Monoclinic Ba5MgTe5S from first principles

This crystal was modelled from Ca5MgS6 (C2/m) by replacing 83.3% of the S by Te in an ordered pattern, then replacing Ca by Ba.

How was it computed?
We optimised the atoms and lattice with plane-wave r2SCAN in VASP, keeping the symmetry. We then ran the hybrid HSE06 (VASP) on the result. For comparison we relaxed it with PBEsol (VASP).

Computing times, on virtual CPUs of a shared Intel Xeon server
Method | k-points | One run
r2SCAN (VASP) | 4×4×4 | not given
r2SCAN (GPAW) | 4×4×4 | 14 min on 8 CPUs
PBEsol (VASP) | 4×4×4 | not given
SCAN (VASP) | 4×4×4 | not given
r2SCANh (VASP) | 2×2×2 | not given
HSE06 (VASP) | 2×2×2 | not given
One run is the wall time to compute the 12-atom cell from scratch, at fixed geometry with those k-points, plus any analysis of its bands, orbitals and charges, which differs between methods.

Spin-orbit coupling is left out of the properties listed below, though the crystal holds Te. The formation energy's elemental references include the S8 molecule.

What does the calculation predict?
Property | Method and value
Band gap (eV) | r2SCAN gives 1.93, HSE06 gives 2.31, PBEsol gives 1.40
Formation energy (eV/atom) | r2SCAN gives −1.904, PBEsol gives −1.616
Volume per atom (Å³) | r2SCAN gives 39.74, PBEsol gives 37.87
Harmonic-mean hole mass (m_e) | r2SCAN gives 0.52, PBEsol gives 0.42

In r2SCAN the gap is indirect; the valence edge is mainly Te p; the conduction edge is mainly Ba d.

What is known of its stability?
At 0 K, the machine-learned potential PET-OMat-S+D3(BJ) finds no imaginary vibration at the zone centre.

Where are the atoms?
The crystal is monoclinic (Cm). Its primitive cell in POSCAR format:
Ba5MgTe5S
1.0
1.482 -7.1823 3.9493
1.482 7.1823 3.9493
-8.4344 0 -0.0743
Mg S Te Ba
1 1 5 5
Direct
0.4526 0.4526 0.551
0.2714 0.2714 0.7358
0.7568 0.7568 0.2296
0.8803 0.5732 0.7289
0.1196 0.4302 0.2722
0.4302 0.1196 0.2722
0.5732 0.8803 0.7289
0.0133 0.0133 0.9915
0.6588 0.3286 0.9928
0.3286 0.6588 0.9928
0.8497 0.1655 0.5021
0.1655 0.8497 0.5021